Relaxed structures: Mg3ZnO4

In Mg3ZnO4, a fraction x of the O atoms was replaced by S. Every composition used one cell of 8 atoms with 4 of these sites, and the atoms and the lattice relaxed.

Mg3ZnO4 (Cmmm), relaxed in BLYP+D3 (SIESTA):
{"group": "Cmmm", "cell": {"a": 6.007, "b": 8.502, "c": 3.013}, "sites": [["Mg", "2c", 0, 0.5, 0.5], ["Mg", "4e", 0.25, 0.25, 0], ["O", "4g", 0.2443, 0.5, 0], ["O", "4j", 0, 0.2532, 0.5], ["Zn", "2d", 0, 0, 0.5]]}

Mg3ZnSO3 (Amm2), unstable to distortion according to a learned potential, relaxed in PBEsol (VASP):
{"group": "Amm2", "cell": {"a": 3.172, "b": 9.095, "c": 6.294}, "sites": [["Mg", "2b", 0.5, 0, 0.524], ["Mg", "4d", 0, 0.2367, 0.756], ["O", "2a", 0, 0, 0.7441], ["O", "4e", 0.5, 0.2376, 0.5041], ["S", "2a", 0, 0, 0.2334], ["Zn", "2b", 0.5, 0, 0.9782]]}

Mg3ZnSO3 (Amm2), unstable to distortion according to a learned potential, relaxed in BLYP+D3 (SIESTA):
{"group": "Amm2", "cell": {"a": 3.216, "b": 9.209, "c": 6.38}, "sites": [["Mg", "2b", 0.5, 0, 0.5241], ["Mg", "4d", 0, 0.2373, 0.7543], ["O", "2a", 0, 0, 0.744], ["O", "4e", 0.5, 0.2368, 0.5062], ["S", "2a", 0, 0, 0.2353], ["Zn", "2b", 0.5, 0, 0.9755]]}

Mg3ZnS2O2 (Cmmm), unstable to distortion according to a learned potential, relaxed in BLYP+D3 (SIESTA):
{"group": "Cmmm", "cell": {"a": 7.117, "b": 9.272, "c": 3.48}, "sites": [["Mg", "2c", 0, 0.5, 0.5], ["Mg", "4e", 0.25, 0.25, 0], ["O", "4g", 0.2152, 0.5, 0], ["S", "4j", 0, 0.2366, 0.5], ["Zn", "2d", 0, 0, 0.5]]}

Mg3ZnS3O (Amm2), relaxed in PBEsol (VASP):
{"group": "Amm2", "cell": {"a": 3.634, "b": 9.047, "c": 7.912}, "sites": [["Mg", "2b", 0.5, 0, 0.4665], ["Mg", "4d", 0, 0.2093, 0.2541], ["O", "2a", 0, 0, 0.3335], ["S", "2a", 0, 0, 0.7254], ["S", "4e", 0.5, 0.2241, 0.031], ["Zn", "2b", 0.5, 0, 0.9044]]}

Mg3ZnS4 (Cmmm), relaxed in PBEsol (VASP):
{"group": "Cmmm", "cell": {"a": 7.264, "b": 10.298, "c": 3.635}, "sites": [["Mg", "2c", 0, 0.5, 0.5], ["Mg", "4e", 0.25, 0.25, 0], ["S", "4g", 0.2428, 0, 0], ["S", "4j", 0, 0.2486, 0.5], ["Zn", "2d", 0, 0, 0.5]]}

Mg3ZnS4 (Cmmm), relaxed in BLYP+D3 (SIESTA):
{"group": "Cmmm", "cell": {"a": 7.399, "b": 10.506, "c": 3.702}, "sites": [["Mg", "2c", 0, 0.5, 0.5], ["Mg", "4e", 0.25, 0.25, 0], ["S", "4g", 0.2456, 0, 0], ["S", "4j", 0, 0.2511, 0.5], ["Zn", "2d", 0, 0, 0.5]]}
